Relaxed structures: CuGaSe2

Films of CuGaSe2 with (110) faces were cut to different thicknesses. Each has the bulk's composition, and bare surfaces. The in-plane lattice was held at the bulk's, and all atoms relaxed.

The (110) surface of CuGaSe2 (I-42d), 4.0 Å film, relaxed in r2SCAN (VASP):
8
Lattice="6.8225 0.0162 0 -2.2247 6.4497 0 0 0 15.0453" pbc="T T F"
Se 0.824 4.092 6.101
Se 5.64 0.94 6.605
Ga 1.503 6.069 7.154
Cu -1.034 3.438 7.339
Cu 2.378 3.446 7.706
Ga -1.908 6.061 7.891
Se 2.229 0.932 8.44
Se 4.235 4.101 8.944

The (110) surface of CuGaSe2 (I-42d), 5.9 Å film, relaxed in r2SCAN (VASP):
12
Lattice="6.8225 0.0162 0 -2.2247 6.4497 0 0 0 17.0216" pbc="T T F"
Se 1.117 4.062 6.221
Se 5.691 0.817 6.502
Ga 1.429 6.172 7.145
Cu -0.805 3.119 7.169
Ga 6.801 0.032 8.511
Se 2.173 1.048 8.477
Cu 1.674 3.677 8.511
Se 4.321 4.069 8.545
Ga -0.763 3.09 9.877
Cu 1.387 6.202 9.853
Se 5.694 0.822 10.52
Se 1.128 4.077 10.801

The (110) surface of CuGaSe2 (I-42d), 7.9 Å film, relaxed in r2SCAN (VASP):
16
Lattice="6.8225 0.0162 0 -2.2247 6.4497 0 0 0 18.9979" pbc="T T F"
Se 1.12 4.04 6.161
Se 5.668 0.801 6.482
Cu -0.793 3.076 7.049
Ga 1.402 6.133 7.092
Cu 2.062 3.497 8.293
Ga 6.776 0.059 8.488
Se 4.471 4.073 8.515
Se 2.21 0.968 8.555
Se 1.097 4.193 10.443
Se 5.583 0.849 10.483
Ga 5.664 3.283 10.509
Cu 3.175 0.272 10.705
Ga 2.514 2.908 11.906
Cu -1.905 6.3 11.948
Se 4.555 4.026 12.516
Se 2.232 0.815 12.836
